MgZrPtAg (F-43m)

This crystal was built from MgZrAuAg (F-43m) by replacing Au by Pt.

The geometry is from r2SCAN (our DFT code, 500 eV cutoff) under symmetry constraints. Values from the hybrid HSE06 (our DFT code) follow a separate relaxation.

Computing times, on virtual CPUs of a shared AMD EPYC server
Method | k-points | One run
r2SCAN (our DFT code) | 10×10×10 | 20 s on 1 CPU
TM (VASP) | 10×10×10 | not given
r2SCAN+SOC (our DFT code) | 10×10×10 | 47 s on 1 CPU
HSE06 (our DFT code) | 8×8×8 | 38 s on 4 CPUs
HISS+SOC (our DFT code) | 8×8×8 | 93 s on 12 CPUs
One run is the wall time to compute the 4-atom cell from scratch, at fixed geometry with those k-points, plus any analysis of its bands, orbitals and charges, which differs between methods.

The plasma energy is the unscreened one, from the bands' slopes on the Fermi surface, which was sampled on a fine grid of its own, and not on the k-mesh. It is not the plasmon's energy, which is shifted by transitions between bands. Among metals that have been measured, Drude fits to optical data mostly come within 10% of such values for simple and noble metals. They are up to about 40% lower for transition metals and their compounds, and lower still for strongly correlated ones. Spin-orbit coupling can matter with Pt: in tests on metals with 5d elements, it lowered the plasma energy by 5% typically and 17% at most. The resistivity is only the part that phonons cause in a perfect, ordered crystal, by the Boltzmann equation with harmonic phonons and no thermal expansion. ABINIT's is scaled to our DFT code's PBEsol plasma energy. In tests, half of 74 compounds measured 1.1 to 2 times r2SCAN's value, or 1.2 to 2.1 times PBEsol's, in part from their defects. A quarter measured more, carbides often several times as much, and a few about a third less than was computed. Spin-orbit coupling is left out, and can matter with Pt: in tests with Ta, W, Re, Ir and Pt, leaving it out put the resistivity 4 to 36% low. With a mean free path under about 3 nm a real metal's resistivity begins to saturate. That is left out, and may be why PBEsol puts titanium's and vanadium's about 25% high. Vanadium's is 60% high in r2SCAN, which makes its coupling too strong. HSE06 tends to make a metal's bands too wide and its moments too large, so a GGA is often nearer to measurement.

The crystal is cubic (F-43m). Its primitive cell in extended XYZ format, in Å:
4
Lattice="0 3.3007 3.3007 3.3007 0 3.3007 3.3007 3.3007 0" pbc="T T T"
Mg 0 0 0
Zr 3.301 3.301 3.301
Ag 4.951 4.951 4.951
Pt 1.65 1.65 1.65

At 0 K, r2SCAN finds no imaginary vibration in a supercell of 256 atoms.

Method | Formation energy (eV/atom) | Volume per atom (Å³) | Resistivity from phonons at 300 K (mean over directions), in μΩ cm | Drude plasma energy (mean over directions), in eV
r2SCAN | −0.610 | 17.98 | 42.0 | 4.55
HSE06 | −0.627 | 17.98 | n/a | n/a

It has no band gap in r2SCAN. It has none in HSE06 or HISS+SOC either.